Crystal record: Rb2CdCoF6 (Cmmm)

The starting structure is that of K2MgCuF6 (P4/mmm), with Cu replaced by Co, K replaced by Rb, and Mg replaced by Cd.

Method
VASP relaxed the atoms and the lattice in PBE+U, with PBE PAW potentials (F, Co, Rb_sv, Cd), a 520 eV cutoff, Gaussian smearing of 0.05 eV, U = 3.32 eV on Co d and 5×5×3 k-points along the computed cell's own vectors. r2SCAN was run once at that geometry, with no U, from the same starting spins. The spins are collinear and spin–orbit coupling is left out, so no moment has an orbital part. An atom's moment is the part within a sphere round it, so the atoms' moments needn't add up to the cell's. In a test, such moments on V to Ni lay typically 0.2 to 0.4 μB from measured ordered moments. In a test, a search of spin orders like the one below ended with antiparallel spins for three in four known antiferromagnets, and with parallel ones for seven in eight ferromagnets.

Computing times, on virtual CPUs of a shared server
Method | k-points | Work | Runs | Total CPU time
PBE+U (VASP) | 5×5×3 | 1 cell of 10 atoms, relaxed | 12 | 3.1 h
r2SCAN (VASP) | 5×5×3 | 1 cell of 10 atoms, fixed geometry | 1 | 48 min
A total includes any relaxation, mostly from another method's geometry, and further runs for band edges, spin states, other properties or references, whose cells and meshes can differ.

The relaxed crystal lies within 0.1 Å of the higher symmetry P4/mmm. In a test of crystals so near a higher symmetry, about one in twenty had stopped over 1 meV per atom short of its minimum. The PBE+U formation energy is against the pure elements, each relaxed by the same method but with no U on Co. It includes the fitted corrections of Wang et al. (2021) that the Materials Project uses: −0.462 eV for each F and −1.638 eV for each Co. In a test on known compounds, such values lay typically 0.05 eV per atom from measured enthalpies, and over 0.18 in one case of ten. It doesn't show whether the crystal is stable against other compounds.

Structure
The crystal is orthorhombic (Cmmm). Its 10-atom cell in JSON:
{"lattice_angstrom": [[4.3742, -0.0058, 0.0], [-0.0058, 4.3742, 0.0], [0.0, 0.0, 8.6436]], "species": ["F", "F", "F", "F", "F", "F", "Co", "Rb", "Rb", "Cd"], "fractional": [[0.0017, 0.9967, 0.2302], [0.0017, 0.9967, 0.7675], [0.0017, 0.4967, 0.9988], [0.0017, 0.4967, 0.4988], [0.5017, 0.9967, 0.9988], [0.5017, 0.9967, 0.4988], [0.0017, 0.9967, 0.9988], [0.5017, 0.4967, 0.2343], [0.5017, 0.4967, 0.7634], [0.0017, 0.9967, 0.4988]]}

Spin moments in μB, in the same order of atoms:
PBE+U: 0.03 0.03 0.04 0.00 0.04 0.00 2.81 0.00 0.00 0.00
r2SCAN: 0.04 0.04 0.06 0.00 0.06 0.00 2.76 0.00 0.00 0.01

Results
Property | Method and value
Net spin moment of the 10-atom cell | PBE+U gives 3.00 μB, r2SCAN gives 3.00 μB
Formation energy | PBE+U gives −2.672 eV/atom
Volume | PBE+U gives 16.54 Å³ per atom

In PBE+U the state given has parallel spins, and a gap at the computed k-points. Its spins started with sizes of 4 μB on Co. The crystal was first relaxed from a start with parallel spins, and two other patterns of signs were then tried at that geometry. The first state was taken further. The nearest other had antiparallel spins that cancel, and lay within 1 meV per atom of Co of it, above or below. So small a difference leaves the true order open. While the symmetry was kept, the lowest of these states had partly filled d levels and no gap. So it was relaxed again with no symmetry, which lets the d orbitals fill otherwise. That lowered it by 84 meV per atom, and gave the structure and values here. The orders weren't compared again. Any distortions of under 0.02 Å were then averaged out. The crystal started in the space group P4/mmm and ended in Cmmm. That change may belong to this one state at 0 K, and need not be seen in a sample.